Relaxed structures: NbN

Biaxial strain was applied to NbN in the (0001) plane. Positive strain is tensile. The atoms and the rest of the lattice relaxed, so that the only stress is the imposed one.

NbN (P63/mmc), -2.4% biaxial strain in the (0001) plane, relaxed in PBEsol (our DFT code):
{"group": "P6_3/mmc", "cell": {"a": 2.887, "c": 5.582}, "sites": [["N", "2a", 0, 0, 0], ["Nb", "2c", "1/3", "2/3", 0.25]]}

NbN (P63/mmc), -2.4% biaxial strain in the (0001) plane, relaxed in r2SCAN (our DFT code):
{"group": "P6_3/mmc", "cell": {"a": 2.898, "c": 5.648}, "sites": [["N", "2a", 0, 0, 0], ["Nb", "2c", "1/3", "2/3", 0.25]]}

NbN (P63/mmc), -1.2% biaxial strain in the (0001) plane, relaxed in PBEsol (our DFT code):
{"group": "P6_3/mmc", "cell": {"a": 2.923, "c": 5.545}, "sites": [["N", "2a", 0, 0, 0], ["Nb", "2c", "1/3", "2/3", 0.25]]}

NbN (P63/mmc), -1.2% biaxial strain in the (0001) plane, relaxed in r2SCAN (our DFT code):
{"group": "P6_3/mmc", "cell": {"a": 2.934, "c": 5.614}, "sites": [["N", "2a", 0, 0, 0], ["Nb", "2c", "1/3", "2/3", 0.25]]}

NbN (P63/mmc), +1.2% biaxial strain in the (0001) plane, relaxed in PBEsol (our DFT code):
{"group": "P6_3/mmc", "cell": {"a": 2.994, "c": 5.473}, "sites": [["N", "2a", 0, 0, 0], ["Nb", "2c", "1/3", "2/3", 0.25]]}

NbN (P63/mmc), +1.2% biaxial strain in the (0001) plane, relaxed in r2SCAN (our DFT code):
{"group": "P6_3/mmc", "cell": {"a": 3.005, "c": 5.549}, "sites": [["N", "2a", 0, 0, 0], ["Nb", "2c", "1/3", "2/3", 0.25]]}

NbN (P63/mmc), +2.4% biaxial strain in the (0001) plane, relaxed in PBEsol (our DFT code):
{"group": "P6_3/mmc", "cell": {"a": 3.029, "c": 5.438}, "sites": [["N", "2a", 0, 0, 0], ["Nb", "2c", "1/3", "2/3", 0.25]]}

NbN (P63/mmc), +2.4% biaxial strain in the (0001) plane, relaxed in AM05 (VASP):
{"group": "P6_3/mmc", "cell": {"a": 3.024, "c": 5.423}, "sites": [["N", "2a", 0, 0, 0], ["Nb", "2c", "1/3", "2/3", 0.25]]}

NbN (P63/mmc), +2.4% biaxial strain in the (0001) plane, relaxed in r2SCAN (our DFT code):
{"group": "P6_3/mmc", "cell": {"a": 3.041, "c": 5.518}, "sites": [["N", "2a", 0, 0, 0], ["Nb", "2c", "1/3", "2/3", 0.25]]}

NbN (P63/mmc), +2.4% biaxial strain in the (0001) plane, other dimensions held, relaxed in PBEsol (our DFT code):
{"group": "P6_3/mmc", "cell": {"a": 3.029, "c": 5.509}, "sites": [["N", "2a", 0, 0, 0], ["Nb", "2c", "1/3", "2/3", 0.25]]}

NbN (P63/mmc), +2.4% biaxial strain in the (0001) plane, other dimensions held, relaxed in r2SCAN (our DFT code):
{"group": "P6_3/mmc", "cell": {"a": 3.041, "c": 5.58}, "sites": [["N", "2a", 0, 0, 0], ["Nb", "2c", "1/3", "2/3", 0.25]]}
